Relaxed structures: Sn3Si5

In Sn3Si5, a fraction x of the Sn atoms was replaced by Pb. Every composition used one cell of 8 atoms with 3 of these sites, and the atoms and the lattice relaxed.

Sn3Si5 (Cm), relaxed in r2SCAN (our DFT code):
{"group": "Cm", "cell": {"a": 13.75, "b": 4.141, "c": 7.179, "beta": 99.57}, "sites": [["Si", "2a", 0.1199, 0.5, 0.8631], ["Si", "2a", 0.1811, 0.5, 0.5803], ["Si", "2a", 0.3855, 0, 0.1213], ["Si", "2a", 0.4301, 0.5, 0.2958], ["Si", "2a", 0.4458, 0, 0.8278], ["Sn", "2a", 0.1205, 0, 0.3847], ["Sn", "2a", 0.1938, 0, 0.0463], ["Sn", "2a", 0.3734, 0.5, 0.6308]]}

Sn3Si5 (Cm), relaxed in LAK (VASP):
{"group": "Cm", "cell": {"a": 13.906, "b": 4.185, "c": 7.267, "beta": 99.51}, "sites": [["Si", "2a", 0.0537, 0.5, 0.1714], ["Si", "2a", 0.0698, 0, 0.7061], ["Si", "2a", 0.1139, 0.5, 0.88], ["Si", "2a", 0.3196, 0, 0.4176], ["Si", "2a", 0.3806, 0, 0.1376], ["Sn", "2a", 0.1266, 0, 0.3694], ["Sn", "2a", 0.3062, 0.5, 0.9539], ["Sn", "2a", 0.3795, 0.5, 0.614]]}

Sn3Si5 (Cm), relaxed in HSE06 (our DFT code):
{"group": "Cm", "cell": {"a": 13.731, "b": 4.136, "c": 7.168, "beta": 99.57}, "sites": [["Si", "2a", 0.12, 0.5, 0.8632], ["Si", "2a", 0.1812, 0.5, 0.5799], ["Si", "2a", 0.3854, 0, 0.1216], ["Si", "2a", 0.4302, 0.5, 0.2962], ["Si", "2a", 0.4456, 0, 0.8277], ["Sn", "2a", 0.1205, 0, 0.3844], ["Sn", "2a", 0.1938, 0, 0.0462], ["Sn", "2a", 0.3734, 0.5, 0.6309]]}

Sn3Si5 (Cm), relaxed in LDA (CP2K):
{"group": "Cm", "cell": {"a": 13.544, "b": 4.082, "c": 7.066, "beta": 99.65}, "sites": [["Si", "2a", 0.1203, 0.5, 0.8637], ["Si", "2a", 0.1815, 0.5, 0.5787], ["Si", "2a", 0.3849, 0, 0.122], ["Si", "2a", 0.4305, 0.5, 0.2972], ["Si", "2a", 0.4452, 0, 0.827], ["Sn", "2a", 0.1207, 0, 0.3836], ["Sn", "2a", 0.1934, 0, 0.0469], ["Sn", "2a", 0.3735, 0.5, 0.631]]}

Sn2PbSi5 (Cm), relaxed in r2SCAN (our DFT code):
{"group": "Cm", "cell": {"a": 13.852, "b": 4.167, "c": 7.222, "beta": 99.46}, "sites": [["Pb", "2a", 0.1944, 0, 0.0469], ["Si", "2a", 0.1174, 0.5, 0.8575], ["Si", "2a", 0.1809, 0.5, 0.5803], ["Si", "2a", 0.3891, 0, 0.1225], ["Si", "2a", 0.4311, 0.5, 0.2972], ["Si", "2a", 0.445, 0, 0.8258], ["Sn", "2a", 0.1198, 0, 0.3892], ["Sn", "2a", 0.3723, 0.5, 0.6306]]}

Sn2PbSi5 (Cm), relaxed in PBEsol (our DFT code):
{"group": "Cm", "cell": {"a": 13.811, "b": 4.154, "c": 7.197, "beta": 99.46}, "sites": [["Pb", "2a", 0.1949, 0, 0.0466], ["Si", "2a", 0.1172, 0.5, 0.8573], ["Si", "2a", 0.181, 0.5, 0.5799], ["Si", "2a", 0.3896, 0, 0.1234], ["Si", "2a", 0.4306, 0.5, 0.2974], ["Si", "2a", 0.4448, 0, 0.826], ["Sn", "2a", 0.1196, 0, 0.3885], ["Sn", "2a", 0.3723, 0.5, 0.6308]]}

Sn2PbSi5 (Cm), relaxed in LAK (VASP):
{"group": "Cm", "cell": {"a": 14.034, "b": 4.216, "c": 7.32, "beta": 99.35}, "sites": [["Pb", "2a", 0.194, 0, 0.0479], ["Si", "2a", 0.1166, 0.5, 0.8552], ["Si", "2a", 0.1803, 0.5, 0.582], ["Si", "2a", 0.3904, 0, 0.1213], ["Si", "2a", 0.4312, 0.5, 0.2954], ["Si", "2a", 0.4457, 0, 0.8264], ["Sn", "2a", 0.1196, 0, 0.3912], ["Sn", "2a", 0.3722, 0.5, 0.6305]]}

Sn2PbSi5 (Cm), relaxed in HSE06 (our DFT code):
{"group": "Cm", "cell": {"a": 13.825, "b": 4.16, "c": 7.207, "beta": 99.46}, "sites": [["Pb", "2a", 0.1943, 0, 0.0467], ["Si", "2a", 0.1177, 0.5, 0.858], ["Si", "2a", 0.181, 0.5, 0.5797], ["Si", "2a", 0.3887, 0, 0.1227], ["Si", "2a", 0.431, 0.5, 0.2975], ["Si", "2a", 0.4449, 0, 0.8259], ["Sn", "2a", 0.1199, 0, 0.3887], ["Sn", "2a", 0.3725, 0.5, 0.6308]]}

Sn2PbSi5 (Cm), relaxed in LDA (CP2K):
{"group": "Cm", "cell": {"a": 13.614, "b": 4.101, "c": 7.095, "beta": 99.56}, "sites": [["Pb", "2a", 0.1936, 0, 0.0475], ["Si", "2a", 0.1185, 0.5, 0.8594], ["Si", "2a", 0.1814, 0.5, 0.5785], ["Si", "2a", 0.3876, 0, 0.123], ["Si", "2a", 0.4311, 0.5, 0.2982], ["Si", "2a", 0.4447, 0, 0.8255], ["Sn", "2a", 0.1203, 0, 0.387], ["Sn", "2a", 0.3727, 0.5, 0.6309]]}

SnPb2Si5 (Cm), relaxed in PBEsol (our DFT code):
{"group": "Cm", "cell": {"a": 13.921, "b": 4.171, "c": 7.271, "beta": 99.32}, "sites": [["Pb", "2a", 0.1283, 0, 0.3705], ["Pb", "2a", 0.3038, 0.5, 0.9521], ["Si", "2a", 0.0526, 0.5, 0.1674], ["Si", "2a", 0.0685, 0, 0.7083], ["Si", "2a", 0.1099, 0.5, 0.8775], ["Si", "2a", 0.3233, 0, 0.4207], ["Si", "2a", 0.3822, 0, 0.1403], ["Sn", "2a", 0.3814, 0.5, 0.6133]]}

SnPb2Si5 (Cm), relaxed in HSE06 (our DFT code):
{"group": "Cm", "cell": {"a": 13.919, "b": 4.183, "c": 7.263, "beta": 99.36}, "sites": [["Pb", "2a", 0.1953, 0, 0.0472], ["Pb", "2a", 0.372, 0.5, 0.6303], ["Si", "2a", 0.1184, 0.5, 0.8602], ["Si", "2a", 0.1772, 0.5, 0.5788], ["Si", "2a", 0.389, 0, 0.1222], ["Si", "2a", 0.4318, 0.5, 0.2925], ["Si", "2a", 0.4472, 0, 0.8316], ["Sn", "2a", 0.1192, 0, 0.3872]]}

Pb3Si5 (Cm), relaxed in r2SCAN (our DFT code):
{"group": "Cm", "cell": {"a": 14.059, "b": 4.217, "c": 7.352, "beta": 99.22}, "sites": [["Pb", "2a", 0.1275, 0, 0.3689], ["Pb", "2a", 0.3034, 0.5, 0.957], ["Pb", "2a", 0.381, 0.5, 0.6135], ["Si", "2a", 0.0519, 0.5, 0.1675], ["Si", "2a", 0.0718, 0, 0.7104], ["Si", "2a", 0.1106, 0.5, 0.8802], ["Si", "2a", 0.3214, 0, 0.4131], ["Si", "2a", 0.3824, 0, 0.1393]]}

Pb3Si5 (Cm), relaxed in PBEsol (our DFT code):
{"group": "Cm", "cell": {"a": 14.026, "b": 4.199, "c": 7.328, "beta": 99.2}, "sites": [["Pb", "2a", 0.1277, 0, 0.3688], ["Pb", "2a", 0.3027, 0.5, 0.9574], ["Pb", "2a", 0.3813, 0.5, 0.6146], ["Si", "2a", 0.052, 0.5, 0.1672], ["Si", "2a", 0.0721, 0, 0.71], ["Si", "2a", 0.1102, 0.5, 0.8793], ["Si", "2a", 0.3212, 0, 0.4134], ["Si", "2a", 0.3826, 0, 0.1394]]}

Pb3Si5 (Cm), relaxed in LAK (VASP):
{"group": "Cm", "cell": {"a": 14.304, "b": 4.275, "c": 7.494, "beta": 98.99}, "sites": [["Pb", "2a", 0.1275, 0, 0.3695], ["Pb", "2a", 0.3036, 0.5, 0.9558], ["Pb", "2a", 0.381, 0.5, 0.6121], ["Si", "2a", 0.0505, 0.5, 0.165], ["Si", "2a", 0.0718, 0, 0.715], ["Si", "2a", 0.1094, 0.5, 0.8826], ["Si", "2a", 0.3226, 0, 0.4089], ["Si", "2a", 0.3837, 0, 0.141]]}

Pb3Si5 (Cm), relaxed in HSE06 (our DFT code):
{"group": "Cm", "cell": {"a": 14.015, "b": 4.21, "c": 7.315, "beta": 99.24}, "sites": [["Pb", "2a", 0.1194, 0, 0.3861], ["Pb", "2a", 0.1961, 0, 0.0421], ["Pb", "2a", 0.3726, 0.5, 0.632], ["Si", "2a", 0.118, 0.5, 0.8608], ["Si", "2a", 0.179, 0.5, 0.585], ["Si", "2a", 0.3885, 0, 0.1207], ["Si", "2a", 0.4287, 0.5, 0.2913], ["Si", "2a", 0.4477, 0, 0.8319]]}

Pb3Si5 (Cm), relaxed in LDA (CP2K):
{"group": "Cm", "cell": {"a": 13.75, "b": 4.143, "c": 7.172, "beta": 99.44}, "sites": [["Pb", "2a", 0.1199, 0, 0.3849], ["Pb", "2a", 0.1951, 0, 0.0444], ["Pb", "2a", 0.3729, 0.5, 0.6316], ["Si", "2a", 0.1188, 0.5, 0.862], ["Si", "2a", 0.1798, 0.5, 0.5829], ["Si", "2a", 0.3876, 0, 0.1214], ["Si", "2a", 0.429, 0.5, 0.2928], ["Si", "2a", 0.4469, 0, 0.8301]]}
